Relaxed structures: Sc2YInAl2N6

One point defect at a time was put into Sc2YInAl2N6: In-on-Sc antisite (site 1 of 2); Sc vacancy (site 2 of 2); Y-on-Sc antisite (site 2 of 2). The perfect cell has 36 atoms. Its lattice was held, and the atoms relaxed.

A neutral In-on-Sc antisite (site 1 of 2) in Sc2YInAl2N6 (P1), 36-atom cell, relaxed in PBE:
36
Lattice="-0.0077 6.0288 -5.2042 5.2406 -3.0117 -5.1939 -5.2614 -3.0148 -5.2117" pbc="T T T"
Al -0.002 -2.063 -12.918
Sc 1.698 1.038 -12.864
Y -1.728 1.042 -12.82
N 1.521 -1.013 -12.419
Al 0.003 2.081 -10.376
Al 0.003 -3.952 -10.337
In -1.762 -1.072 -10.255
Sc 1.635 -1.023 -10.303
Sc -3.616 1.998 -10.271
In 3.525 1.953 -10.303
N -1.67 1.154 -9.97
N 1.554 1.048 -9.921
N 0.004 -2.183 -9.627
Al -0.007 -2.061 -7.724
In 1.707 1.015 -7.715
Al 0.023 3.98 -7.723
Sc -3.538 -1.976 -7.638
Y 3.556 -1.968 -7.618
Y -1.696 1.046 -7.617
N -1.632 -1.188 -7.269
N 1.529 -1.077 -7.171
N 3.643 1.836 -7.243
N 0.104 -3.816 -7.051
N -5.132 -0.798 -7.026
N 0.103 2.237 -7.003
In -1.731 -1.078 -5.058
Sc 1.65 -1.002 -5.067
Al 0.025 2.069 -5.123
N 3.585 -1.867 -4.761
N -1.666 1.146 -4.778
N -3.703 -1.972 -4.593
N 1.543 1.05 -4.534
N 0.036 -2.199 -4.423
N 0.01 3.836 -4.415
N -1.621 -1.197 -2.107
N 1.538 -1.007 -1.975

A neutral Sc vacancy (site 2 of 2) in Sc2YInAl2N6 (P1), 36-atom cell, spin-polarized, relaxed in PBE:
35
Lattice="-0.0077 6.0288 -5.2042 5.2406 -3.0117 -5.1939 -5.2614 -3.0148 -5.2117" pbc="T T T"
Y -1.759 1.096 -12.993
Al 0.027 -2.033 -12.904
Sc 1.689 1.023 -12.831
N 1.53 -1.003 -12.337
Al 0.1 -3.964 -10.383
In -1.729 -1.053 -10.365
Al -0.02 2.025 -10.388
Sc -3.584 2.003 -10.272
In 3.508 1.876 -10.248
Sc 1.642 -1.026 -10.121
N -1.663 1.127 -9.939
N 1.534 1.076 -9.827
N -0.064 -2.228 -9.675
Al -0.03 -2.056 -7.768
Sc -3.538 -2.008 -7.666
N 1.506 -0.976 -7.7
Sc 1.69 1.065 -7.698
Y -1.724 1.026 -7.597
Al 0.013 3.975 -7.64
Y 3.494 -1.945 -7.395
N 3.62 1.864 -7.35
N -1.649 4.814 -7.266
N -1.642 -1.21 -7.235
N -5.092 -0.783 -7.066
N 0.084 -3.8 -7.049
N 0.091 2.198 -6.994
Al -0.027 2.076 -5.113
In -1.685 -1.028 -5.035
N 3.821 -2.019 -4.853
N -1.645 1.139 -4.695
N -3.649 -1.963 -4.572
N 1.591 1.303 -4.53
N 0.052 3.834 -4.407
N -0.174 -2.346 -4.297
N 1.526 -1.023 -1.934

A neutral Y-on-Sc antisite (site 2 of 2) in Sc2YInAl2N6 (P1), 36-atom cell, relaxed in PBE:
36
Lattice="-0.0077 6.0288 -5.2042 5.2406 -3.0117 -5.1939 -5.2614 -3.0148 -5.2117" pbc="T T T"
Al 0.006 -2.051 -12.912
Sc 1.703 1.038 -12.858
Y -1.688 1.031 -12.792
N 1.522 -1.001 -12.385
Al -0.023 2.054 -10.354
Al 0.018 -3.971 -10.342
In -1.751 -1.072 -10.283
Sc 1.637 -1.014 -10.252
In 3.513 1.938 -10.26
Sc -3.625 1.995 -10.311
N -1.694 1.128 -10.006
N 1.531 1.056 -9.819
N -0.004 -2.201 -9.648
Al 0.013 -2.051 -7.754
Y 3.583 -1.975 -7.652
Sc 1.715 1.05 -7.717
Al -0.021 3.954 -7.693
Sc -3.522 -1.947 -7.641
Y -1.701 1.062 -7.619
N -1.61 -1.174 -7.275
N 1.562 -1.002 -7.335
N 3.613 1.805 -7.276
N -1.646 4.834 -7.261
N 0.13 -3.792 -7.026
N -5.123 -0.793 -7.027
N 0.134 2.205 -7.013
In -1.765 -1.084 -5.077
Al 0.027 2.091 -5.137
Y 1.623 -1.025 -5.041
N -1.651 1.139 -4.79
N 3.664 -1.915 -4.715
N -3.696 -1.984 -4.598
N 1.555 1.143 -4.521
N -0.101 -2.265 -4.371
N 0.02 3.846 -4.418
N 1.535 -1.01 -2.045
